Crystal record: Lu4C3 (I-43d)

This crystal was modelled from Sc4C3 (I-43d) by replacing Sc by Lu.

Our DFT code relaxed the cell in HSE06, with our DFT code's soft PAW datasets, plane waves to 420 eV, Gaussian smearing of 0.02 eV, and energies, forces and stresses corrected to twice the k-points along each axis by r2SCAN's change. That geometry also served for r2SCAN+SOC (our DFT code). A copy was also relaxed with r2SCAN (our DFT code).

Computing times, on virtual CPUs of a shared AMD EPYC server
Method | k-points | One run
HSE06 (our DFT code) | 3×3×3 | 1.7 min on 2 CPUs
r2SCAN (our DFT code) | 5×5×5 | 73 s on 1 CPU
r2SCAN-L (VASP) | 5×5×5 | not given
r2SCAN+SOC (our DFT code) | 5×5×5 | 2.6 min on 2 CPUs
DD-r2SCANH+SOC (our DFT code) | 3×3×3 | 5.8 min on 8 CPUs
One run is the wall time to compute the 14-atom cell from scratch, at fixed geometry with those k-points, plus any analysis of its bands, orbitals and charges, which differs between methods. One run of DD-r2SCANH+SOC (our DFT code) leaves out the run for its permittivity. Semilocal runs correct the energies, forces and stresses of HSE06 (our DFT code) for a coarse k-mesh, and a single run's time leaves them out.

The formation energy's elemental references include diamond-cubic C. The HSE06 k-mesh is coarse, which can put its gap about 0.05 eV off.

The crystal is cubic (I-43d). Its primitive cell in fractional coordinates:
a, b, c = 6.617, 6.617, 6.617 Å; α, β, γ = 109.47°, 109.47°, 109.47°
C 0.375 0.625 0.75
C 0.625 0.75 0.375
C 0.125 0.875 0.25
C 0.875 0.25 0.125
C 0.25 0.125 0.875
C 0.75 0.375 0.625
Lu 0.0905 0.5 0
Lu 0 0.5905 0.5
Lu 0.4095 0.4095 0.4095
Lu 0.5 0 0.5905
Lu 0 0.0905 0.5
Lu 0.5905 0.5 0
Lu 0.5 0 0.0905
Lu 0.9095 0.9095 0.9095

At 0 K, PBEsol in our DFT code finds no imaginary vibration at the zone centre, though the machine-learned potential PET-OMat-S finds it unstable against strain.

Property | HSE06 | r2SCAN | r2SCAN+SOC
Band gap (eV) | 1.26 | 0.80 | 0.84
Formation energy (eV/atom) | −0.433 | −0.565 | n/a
Volume per atom (Å³) | 15.93 | 15.64 | n/a
Bulk modulus (GPa) | 98 | 100 | n/a

In HSE06 the gap is direct. PBEsol in our DFT code disagrees on the band gap, giving 0.36 eV. Local-orbital AM05 in the program SIESTA disagrees on the band gap, giving 0.46 eV.